Relaxed structures: ZrCu6Ga6

The amount of Mn in ZrCu6Ga6 was varied, by putting it in place of one Cu atom (site 1 of 2) in cells of 26 and 13 atoms. In each cell the atoms and the lattice relaxed.

ZrCu6Ga6 (Immm), relaxed in PBEsol:
{"group": "Immm", "cell": {"a": 5.098, "b": 8.259, "c": 8.473}, "sites": [["Cu", "4h", 0, 0.258, 0.5], ["Cu", "8k", 0.25, 0.25, 0.25], ["Ga", "4g", 0, 0.3454, 0], ["Ga", "4i", 0, 0, 0.3413], ["Ga", "4j", 0, 0.5, 0.3271], ["Zr", "2a", 0, 0, 0]]}

Mn substituting for Cu (site 1 of 2) in ZrCu6Ga6 (Immm), 8.33% Mn, spin-polarized, relaxed in r2SCAN:
26
Lattice="-2.5548 4.1603 -4.2848 -2.5548 -4.1603 -4.2848 -7.6762 4.1603 4.2917" pbc="T T T"
Ga -5.09 -0.002 -5.632
Ga -7.683 1.274 -4.285
Cu -10.228 2.138 -4.28
Mn -5.113 2.201 -4.283
Zr -7.656 4.146 -4.279
Zr -2.569 4.146 -4.288
Ga -5.135 -0.002 -2.934
Ga -10.223 4.147 -2.801
Ga -5.121 4.188 -2.739
Cu -3.834 -2.066 -2.163
Cu -6.398 -2.07 -2.141
Cu -11.503 2.091 -2.134
Cu -8.95 2.072 -2.136
Cu -6.404 2.073 -2.119
Cu -3.836 2.095 -2.118
Cu -8.952 6.232 -2.139
Ga -7.678 -0.013 -1.473
Ga -2.549 0.028 -1.542
Ga -7.687 4.161 -1.347
Cu -7.673 2.004 0.005
Cu -2.558 2 0.002
Ga -10.226 2.866 -0.003
Ga -5.12 2.866 0.013
Ga -10.218 5.434 0.01
Ga -7.659 4.161 1.357
Cu -8.942 2.073 2.129

Mn substituting for Cu (site 1 of 2) in ZrCu6Ga6 (Immm), 8.33% Mn, spin-polarized, relaxed in PBEsol:
26
Lattice="-2.5307 4.1374 -4.272 -2.5307 -4.1374 -4.272 -7.6037 4.1374 4.2788" pbc="T T T"
Cu -3.8 -2.062 -6.405
Ga -5.051 0.034 -5.61
Ga -7.563 1.273 -4.275
Ga -2.566 1.273 -4.266
Cu -10.132 2.134 -4.267
Mn -5.064 2.187 -4.27
Zr -7.58 4.112 -4.265
Zr -2.549 4.112 -4.275
Ga -5.077 0.034 -2.931
Ga -10.128 4.119 -2.778
Ga -5.074 4.145 -2.772
Cu -3.802 -2.05 -2.162
Cu -6.329 -2.062 -2.136
Cu -8.864 2.055 -2.134
Cu -6.339 2.066 -2.107
Cu -3.796 2.087 -2.106
Cu -8.868 6.192 -2.127
Ga -7.604 -0.019 -1.484
Ga -2.524 0.008 -1.497
Ga -7.607 4.139 -1.345
Cu -7.601 1.979 0.005
Cu -2.534 2.004 0.002
Ga -10.128 2.843 -0.008
Ga -5.073 2.843 0.019
Ga -7.595 4.139 1.356
Cu -8.863 2.066 2.118

Mn substituting for Cu (site 1 of 2) in ZrCu6Ga6 (Immm), 16.7% Mn, spin-polarized, relaxed in r2SCAN:
13
Lattice="-5.1338 0 0 2.5669 -4.1757 -4.3 -2.5669 -4.1757 4.3" pbc="T T T"
Ga 0 -4.162 -2.781
Cu -3.846 -6.259 -2.132
Cu -1.287 -6.259 -2.132
Ga -2.567 -4.182 -1.351
Cu -2.567 -6.348 0
Ga 0 -5.478 0
Ga 0 -2.898 0
Mn -2.567 -1.997 0
Zr 0 -0.018 0
Ga -2.567 -4.182 1.351
Cu -3.846 -6.259 2.132
Cu -1.287 -6.259 2.132
Ga -5.134 -4.162 2.781

Mn substituting for Cu (site 1 of 2) in ZrCu6Ga6 (Immm), 16.7% Mn, spin-polarized, relaxed in PBEsol:
13
Lattice="-5.0403 0 0 2.5201 -4.14 -4.3023 -2.5201 -4.14 4.3023" pbc="T T T"
Ga 0 -4.157 -2.803
Cu -3.772 -6.205 -2.122
Cu -1.268 -6.205 -2.122
Ga -2.52 -4.099 -1.341
Cu -2.52 -6.293 0
Ga 0 -5.445 0
Ga 0 -2.861 0
Mn -2.52 -1.97 0
Zr 0 -0.061 0
Ga -2.52 -4.099 1.341
Cu -3.772 -6.205 2.122
Cu -1.268 -6.205 2.122
Ga -5.04 -4.157 2.803
